Zr2TiVN4 (I4/mmm)

This crystal was modelled from Zr2TiNbN4 (I4/mmm; itself made from ZrN by substitution) by replacing Nb by V.

How was it computed?
PBEsol: plane-wave DFT (our DFT code), gave the structure
SevenNet-0: machine-learned potential, relaxed for itself

Computing times, on virtual CPUs of a shared AMD EPYC server
Method | k-points | One run
PBEsol (our DFT code) | 11×11×11 | 70 s on 1 CPU
r2SCAN (VASP) | 11×11×11 | not given
mBEEF (VASP) | 11×11×11 | not given
SevenNet-0 | n/a | under 1 s on 1 CPU
One run is the wall time to compute the 8-atom cell from scratch, at fixed geometry with those k-points, plus any analysis of its bands, orbitals and charges, which differs between methods.

The density of states is a broadened average over interpolated bands, and can be 20% or more from the value at the Fermi level itself. Bulk Zr2TiVN4 was computed with parallel spins. At its relaxed geometry under PBEsol, the lower of two antiparallel starts ends about 20 meV per magnetic atom lower, so the moment, gap and stability given are not the ground state's.

What does the calculation predict?
Property | PBEsol | SevenNet-0
Formation energy (eV/atom) | −1.625 | −1.456
Spin moment per atom (μB) | 0.14 | n/a
Volume per atom (Å³) | 10.56 | 10.94
Bulk modulus (GPa) | 260 | 289
Density of states at E_F (states/eV per atom) | 0.58 | n/a
Shear modulus (GPa) | 163 | 95

It has no band gap in PBEsol, and the states at the Fermi level are mainly V d and Ti d. The hybrid HSE06 in our DFT code has no result, as its electronic state failed the program's own checks.

What is known of its stability?
At 0 K, PBEsol finds no imaginary vibration at the zone centre.

Where are the atoms?
The crystal is tetragonal (I4/mmm). Its primitive cell in JSON:
{"lattice_angstrom": [[-2.1998, 2.1998, 4.3657], [2.1998, -2.1998, 4.3657], [2.1998, 2.1998, -4.3657]], "species": ["N", "N", "N", "N", "Ti", "Zr", "Zr", "V"], "fractional": [[0.2489, 0.2489, 0.0], [0.0, 0.5, 0.5], [0.7511, 0.7511, 0.0], [0.5, 0.0, 0.5], [0.0, 0.0, 0.0], [0.75, 0.25, 0.5], [0.25, 0.75, 0.5], [0.5, 0.5, 0.0]]}